Relaxed structures: Nb2Ru6B

Films of Nb2Ru6B with (111) faces were cut to different thicknesses. Each has the bulk's composition, and bare surfaces. Indices refer to the conventional cell of the ordered crystal (Fm-3m). The in-plane lattice was held at the bulk's, and all atoms relaxed.

Nb2Ru6B (Fm-3m), relaxed in PBEsol:
{"group": "Fm-3m", "cell": {"a": 7.862}, "sites": [["B", "4a", 0, 0, 0], ["Nb", "8c", 0.25, 0.25, 0.25], ["Ru", "24e", 0, 0, 0.2604]]}

Nb2Ru6B (Fm-3m), relaxed in r2SCAN+D3(BJ)-ATM:
{"group": "Fm-3m", "cell": {"a": 7.886}, "sites": [["B", "4a", 0, 0, 0], ["Nb", "8c", 0.25, 0.25, 0.25], ["Ru", "24e", 0, 0, 0.2602]]}

The (111) surface of Nb2Ru6B (Fm-3m), 4.5 Å film, relaxed in r2SCAN:
9
Lattice="5.5873 0 0 -2.7937 4.8388 0 0 0 15.3644" pbc="T T F"
Ru -1.307 2.471 6.593
Ru 1.307 2.471 6.593
Ru 0 4.735 6.593
Nb 0 0 6.712
B 2.794 1.613 7.682
Nb 0 3.226 8.652
Ru 1.307 0.755 8.772
Ru 4.28 0.755 8.772
Ru 2.794 3.329 8.772

The (111) surface of Nb2Ru6B (Fm-3m), 4.5 Å film, relaxed in PBEsol:
9
Lattice="5.5594 0 0 -2.7797 4.8146 0 0 0 15.3644" pbc="T T F"
Ru -1.295 2.462 6.598
Ru 1.295 2.462 6.598
Ru 0 4.705 6.598
Nb 0 0 6.696
B 2.78 1.605 7.682
Nb 0 3.21 8.668
Ru 1.295 0.748 8.766
Ru 4.264 0.748 8.766
Ru 2.78 3.319 8.766

The (111) surface of Nb2Ru6B (Fm-3m), 4.5 Å film, relaxed in r2SCAN+D3(BJ)-ATM:
9
Lattice="5.5763 0 0 -2.7882 4.8293 0 0 0 15.3644" pbc="T T F"
Ru -1.305 2.466 6.591
Ru 1.305 2.466 6.591
Ru 0 4.726 6.591
Nb 0 0 6.711
B 2.788 1.61 7.682
Nb 0 3.22 8.653
Ru 1.305 0.753 8.773
Ru 4.271 0.753 8.773
Ru 2.788 3.322 8.773

The (111) surface of Nb2Ru6B (Fm-3m), 9.1 Å film, relaxed in r2SCAN:
18
Lattice="5.5873 0 0 -2.7937 4.8388 0 0 0 19.9036" pbc="T T F"
Ru -1.315 2.467 6.565
Ru 1.315 2.467 6.565
Ru 0 4.744 6.565
Nb 0 0 6.714
B 2.794 1.613 7.651
Nb 0 3.226 8.703
Ru 1.332 0.769 8.835
Ru 4.256 0.769 8.835
Ru 2.794 3.301 8.835
Ru 0 1.538 11.069
Ru -1.462 4.07 11.069
Ru 1.462 4.07 11.069
Nb 2.794 1.613 11.201
B 0 3.226 12.253
Nb 0 0 13.19
Ru 2.794 0.095 13.339
Ru 1.479 2.372 13.339
Ru 4.109 2.372 13.339

The (111) surface of Nb2Ru6B (Fm-3m), 9.1 Å film, relaxed in PBEsol:
18
Lattice="5.5594 0 0 -2.7797 4.8146 0 0 0 19.9036" pbc="T T F"
Ru -1.303 2.457 6.579
Ru 1.303 2.457 6.579
Ru 0 4.715 6.579
Nb 0 0 6.715
B 2.78 1.605 7.662
Nb 0 3.21 8.724
Ru 1.325 0.765 8.846
Ru 4.235 0.765 8.846
Ru 2.78 3.285 8.846
Ru 0 1.53 11.058
Ru -1.455 4.05 11.058
Ru 1.455 4.05 11.058
Nb 2.78 1.605 11.179
B 0 3.21 12.241
Nb 0 0 13.189
Ru 2.78 0.1 13.324
Ru 1.476 2.357 13.324
Ru 4.083 2.357 13.324

The (111) surface of Nb2Ru6B (Fm-3m), 9.1 Å film, relaxed in r2SCAN+D3(BJ)-ATM:
18
Lattice="5.5763 0 0 -2.7882 4.8293 0 0 0 19.9036" pbc="T T F"
Ru -1.312 2.462 6.568
Ru 1.312 2.462 6.568
Ru 0 4.735 6.568
Nb 0 0 6.717
B 2.788 1.61 7.654
Nb 0 3.22 8.709
Ru 1.33 0.768 8.839
Ru 4.246 0.768 8.839
Ru 2.788 3.294 8.839
Ru 0 1.536 11.065
Ru -1.458 4.061 11.065
Ru 1.458 4.061 11.065
Nb 2.788 1.61 11.194
B 0 3.22 12.249
Nb 0 0 13.186
Ru 2.788 0.094 13.336
Ru 1.476 2.367 13.336
Ru 4.101 2.367 13.336

The (111) surface of Nb2Ru6B (Fm-3m), 13.6 Å film, relaxed in r2SCAN:
27
Lattice="5.5873 0 0 -2.7937 4.8388 0 0 0 24.4428" pbc="T T F"
Ru -1.317 2.465 6.554
Ru 1.317 2.465 6.554
Ru 0 4.747 6.554
Nb 0 0 6.701
B 2.794 1.613 7.636
Nb 0 3.226 8.712
Ru 1.337 0.772 8.833
Ru 4.251 0.772 8.833
Ru 2.794 3.295 8.833
Ru 0 1.542 11.046
Ru -1.458 4.068 11.046
Ru 1.458 4.068 11.046
Nb 2.794 1.613 11.141
B 0 3.226 12.221
Nb 0 0 13.302
Ru 2.794 0.071 13.397
Ru 1.458 2.384 13.397
Ru 4.129 2.384 13.397
Ru 1.457 0.841 15.61
Ru 4.13 0.841 15.61
Ru 2.794 3.156 15.61
Nb 0 3.226 15.73
B 0 0 16.807
Nb 2.794 1.613 17.742
Ru 0 1.705 17.889
Ru -1.317 3.986 17.889
Ru 1.317 3.986 17.889

The (111) surface of Nb2Ru6B (Fm-3m), 13.6 Å film, relaxed in PBEsol:
27
Lattice="5.5594 0 0 -2.7797 4.8146 0 0 0 24.4428" pbc="T T F"
Ru -1.306 2.456 6.578
Ru 1.306 2.456 6.578
Ru 0 4.718 6.578
Nb 0 0 6.712
B 2.78 1.605 7.657
Nb 0 3.21 8.739
Ru 1.33 0.768 8.854
Ru 4.229 0.768 8.854
Ru 2.78 3.278 8.854
Ru 0 1.531 11.049
Ru -1.454 4.049 11.049
Ru 1.454 4.049 11.049
Nb 2.78 1.605 11.133
B 0 3.21 12.221
Nb 0 0 13.31
Ru 2.78 0.074 13.394
Ru 1.454 2.37 13.394
Ru 4.105 2.37 13.394
Ru 1.449 0.837 15.588
Ru 4.11 0.837 15.588
Ru 2.78 3.141 15.588
Nb 0 3.21 15.704
B 0 0 16.785
Nb 2.78 1.605 17.731
Ru 0 1.702 17.865
Ru -1.306 3.964 17.865
Ru 1.306 3.964 17.865

The (111) surface of Nb2Ru6B (Fm-3m), 13.6 Å film, relaxed in r2SCAN+D3(BJ)-ATM:
27
Lattice="5.5763 0 0 -2.7882 4.8293 0 0 0 24.4428" pbc="T T F"
Ru -1.315 2.46 6.561
Ru 1.315 2.46 6.561
Ru 0 4.738 6.561
Nb 0 0 6.708
B 2.788 1.61 7.644
Nb 0 3.22 8.722
Ru 1.335 0.771 8.841
Ru 4.242 0.771 8.841
Ru 2.788 3.288 8.841
Ru 0 1.539 11.048
Ru -1.456 4.06 11.048
Ru 1.456 4.06 11.048
Nb 2.788 1.61 11.14
B 0 3.22 12.221
Nb 0 0 13.303
Ru 2.788 0.071 13.395
Ru 1.456 2.379 13.395
Ru 4.121 2.379 13.395
Ru 1.453 0.839 15.602
Ru 4.123 0.839 15.602
Ru 2.788 3.151 15.602
Nb 0 3.22 15.72
B 0 0 16.799
Nb 2.788 1.61 17.735
Ru 0 1.701 17.882
Ru -1.315 3.979 17.882
Ru 1.315 3.979 17.882

The (111) surface of Nb2Ru6B (Fm-3m), 18.2 Å film, relaxed in r2SCAN:
36
Lattice="5.5873 0 0 -2.7937 4.8388 0 0 0 28.9821" pbc="T T F"
Ru -1.318 2.465 6.543
Ru 1.318 2.465 6.543
Ru 0 4.748 6.543
Nb 0 0 6.692
B 2.794 1.613 7.626
Nb 0 3.226 8.707
Ru 1.338 0.772 8.825
Ru 4.25 0.772 8.825
Ru 2.794 3.294 8.825
Ru 0 1.543 11.034
Ru -1.457 4.067 11.034
Ru 1.457 4.067 11.034
Nb 2.794 1.613 11.12
B 0 3.226 12.212
Nb 0 0 13.313
Ru 2.794 0.069 13.396
Ru 1.456 2.385 13.396
Ru 4.131 2.385 13.396
Ru 1.456 0.841 15.586
Ru 4.131 0.841 15.586
Ru 2.794 3.157 15.586
Nb 0 3.226 15.669
B 0 0 16.77
Nb 2.794 1.613 17.862
Ru 0 1.683 17.948
Ru -1.336 3.997 17.948
Ru 1.336 3.997 17.948
Ru -1.338 2.454 20.157
Ru 1.338 2.454 20.157
Ru 0 4.77 20.157
Nb 0 0 20.275
B 2.794 1.613 21.356
Nb 0 3.226 22.29
Ru 1.318 0.761 22.439
Ru 4.269 0.761 22.439
Ru 2.794 3.316 22.439

The (111) surface of Nb2Ru6B (Fm-3m), 18.2 Å film, relaxed in PBEsol:
36
Lattice="5.5594 0 0 -2.7797 4.8146 0 0 0 28.9821" pbc="T T F"
Ru -1.306 2.455 6.578
Ru 1.306 2.455 6.578
Ru 0 4.718 6.578
Nb 0 0 6.714
B 2.78 1.605 7.658
Nb 0 3.21 8.746
Ru 1.331 0.769 8.856
Ru 4.228 0.769 8.856
Ru 2.78 3.277 8.856
Ru 0 1.532 11.047
Ru -1.453 4.048 11.047
Ru 1.453 4.048 11.047
Nb 2.78 1.605 11.128
B 0 3.21 12.221
Nb 0 0 13.329
Ru 2.78 0.069 13.403
Ru 1.45 2.373 13.403
Ru 4.11 2.373 13.403
Ru 1.45 0.837 15.579
Ru 4.11 0.837 15.579
Ru 2.78 3.141 15.579
Nb 0 3.21 15.653
B 0 0 16.761
Nb 2.78 1.605 17.854
Ru 0 1.678 17.935
Ru -1.327 3.976 17.935
Ru 1.327 3.976 17.935
Ru -1.331 2.441 20.126
Ru 1.331 2.441 20.126
Ru 0 4.747 20.126
Nb 0 0 20.236
B 2.78 1.605 21.324
Nb 0 3.21 22.268
Ru 1.306 0.754 22.404
Ru 4.253 0.754 22.404
Ru 2.78 3.306 22.404

The (111) surface of Nb2Ru6B (Fm-3m), 18.2 Å film, relaxed in r2SCAN+D3(BJ)-ATM:
36
Lattice="5.5763 0 0 -2.7882 4.8293 0 0 0 28.9821" pbc="T T F"
Ru -1.316 2.46 6.554
Ru 1.316 2.46 6.554
Ru 0 4.739 6.554
Nb 0 0 6.704
B 2.788 1.61 7.639
Nb 0 3.22 8.722
Ru 1.336 0.771 8.837
Ru 4.241 0.771 8.837
Ru 2.788 3.287 8.837
Ru 0 1.54 11.04
Ru -1.454 4.059 11.04
Ru 1.454 4.059 11.04
Nb 2.788 1.61 11.124
B 0 3.22 12.216
Nb 0 0 13.318
Ru 2.788 0.068 13.398
Ru 1.453 2.38 13.398
Ru 4.123 2.38 13.398
Ru 1.453 0.839 15.584
Ru 4.123 0.839 15.584
Ru 2.788 3.151 15.584
Nb 0 3.22 15.664
B 0 0 16.766
Nb 2.788 1.61 17.858
Ru 0 1.679 17.942
Ru -1.334 3.99 17.942
Ru 1.334 3.99 17.942
Ru -1.336 2.448 20.145
Ru 1.336 2.448 20.145
Ru 0 4.762 20.145
Nb 0 0 20.26
B 2.788 1.61 21.343
Nb 0 3.22 22.278
Ru 1.316 0.76 22.428
Ru 4.26 0.76 22.428
Ru 2.788 3.31 22.428
